Crystal record: Ba3EuTi4O10 (I4/mmm)

This crystal was derived from Ba2Ti2O5 (P4/mmm) by replacing 25% of the Ba by Eu in an ordered pattern.

How was it computed?
We optimised the atoms and lattice with plane-wave PBEsol, keeping the symmetry. We then ran the hybrid HSE06 on the result.

Computing times, on virtual CPUs of a shared AMD EPYC server
Method | k-points | One run
PBEsol | 6×6×6 | 2.1 min on 1 CPU
r2SCAN | 6×6×6 | 88 s on 2 CPUs
HSE06 | 6×6×6 | 1.7 min on 16 CPUs
HSEsol | 6×6×6 | 1.8 min on 16 CPUs
One run is the wall time to compute the 18-atom cell from scratch, at fixed geometry with those k-points, plus any analysis of its bands, orbitals and charges, which differs between methods.

PBEsol: Without U the 4f levels lie too near the Fermi level. HSE06: An open 4f shell can settle in one of several states, which need not be the lowest. HSE06 tends to make a metal's bands too wide and its moments too large, so a GGA is often nearer to measurement. The spins were started parallel, and another order may lie lower.

What does the calculation predict?
Formation energy (eV/atom): PBEsol gives −2.977
Spin moment per atom (μB): PBEsol gives 0.35, HSE06 gives 0.40
Volume per atom (Å³): PBEsol gives 13.74

It has no band gap in PBEsol, and the states at the Fermi level are mainly Ti d and Eu f. It has none in HSE06 or HSEsol either. The machine-learned potential MACE-MPA-0 disagrees on the volume per atom, giving 14.75 Å³.

What is known of its stability?
At 0 K, the machine-learned potential MACE-MPA-0 finds it unstable, with imaginary vibration in a supercell of 72 atoms (down to 31i cm⁻¹). Its PBEsol energy of mixing from Ba2Ti2O5 and Eu2Ti2O5 in the P4/mmm structure is +21 meV/atom.

Where are the atoms?
The crystal is tetragonal (I4/mmm). Its primitive cell in POSCAR format:
Ba3EuTi4O10
1.0
-3.9314 3.9314 0
-3.9314 -3.9314 0
3.9314 0 8.0031
O Ti Eu Ba
10 4 1 3
Direct
0 0.5 0
0.5 0 0
0.3743 0.8791 0.2534
0.8791 0.3743 0.2534
0.6257 0.1209 0.7466
0.1209 0.6257 0.7466
0.8791 0.8791 0.2534
0.3743 0.3743 0.2534
0.1209 0.1209 0.7466
0.6257 0.6257 0.7466
0.1198 0.6198 0.2395
0.6198 0.1198 0.2395
0.3802 0.8802 0.7605
0.8802 0.3802 0.7605
0 0 0
0.5 0.5 0
0.2502 0.2502 0.5005
0.7498 0.7498 0.4995